Relaxed structures: PtPdGe2

Films of PtPdGe2 with (100) faces were cut to different thicknesses. Each has the bulk's composition, and bare surfaces. Indices refer to the conventional cell of the ordered crystal (Pmn21). The in-plane lattice was held at the bulk's, and all atoms relaxed.

The (100) surface of PtPdGe2 (Pmn21), 3.7 Å film, relaxed in PBE:
8
Lattice="5.8146 0 0 0 6.2354 0 0 0 14.8468" pbc="T T F"
Ge -0.001 0 6.026
Ge 2.907 3.118 6.026
Pt 1.454 1.559 7.423
Pd 4.361 1.559 7.424
Pd 1.454 4.677 7.423
Pt 4.361 4.676 7.424
Ge 2.907 0 8.821
Ge 0.001 3.118 8.821

The (100) surface of PtPdGe2 (Pmn21), 5.5 Å film, relaxed in PBE:
12
Lattice="5.8146 0 0 0 6.2354 0 0 0 16.6936" pbc="T T F"
Ge 2.547 2.716 6.534
Ge 5.428 0.397 6.57
Pt 4.418 4.345 6.724
Pd 1.51 5.007 6.674
Pt 1.404 1.244 8.347
Pd 4.307 1.878 8.347
Ge 0.348 3.578 8.347
Ge 3.225 5.778 8.347
Pt 4.418 4.345 9.97
Pd 1.51 5.007 10.02
Ge 5.428 0.397 10.124
Ge 2.547 2.716 10.16

The (100) surface of PtPdGe2 (Pmn21), 7.4 Å film, relaxed in PBE:
16
Lattice="5.8146 0 0 0 6.2354 0 0 0 18.5404" pbc="T T F"
Ge 5.39 0.411 6.482
Ge 2.506 2.711 6.452
Pt 4.394 4.353 6.74
Pd 1.498 4.992 6.724
Pt 1.397 1.238 8.208
Pd 4.296 1.881 8.299
Ge 0.296 3.619 8.402
Ge 3.242 5.736 8.414
Ge 5.519 0.502 10.138
Ge 2.573 2.619 10.127
Pd 1.519 4.998 10.241
Pt 4.418 4.356 10.332
Pt 1.421 1.236 11.8
Pd 4.317 1.875 11.817
Ge 0.424 3.528 12.058
Ge 3.309 5.829 12.088
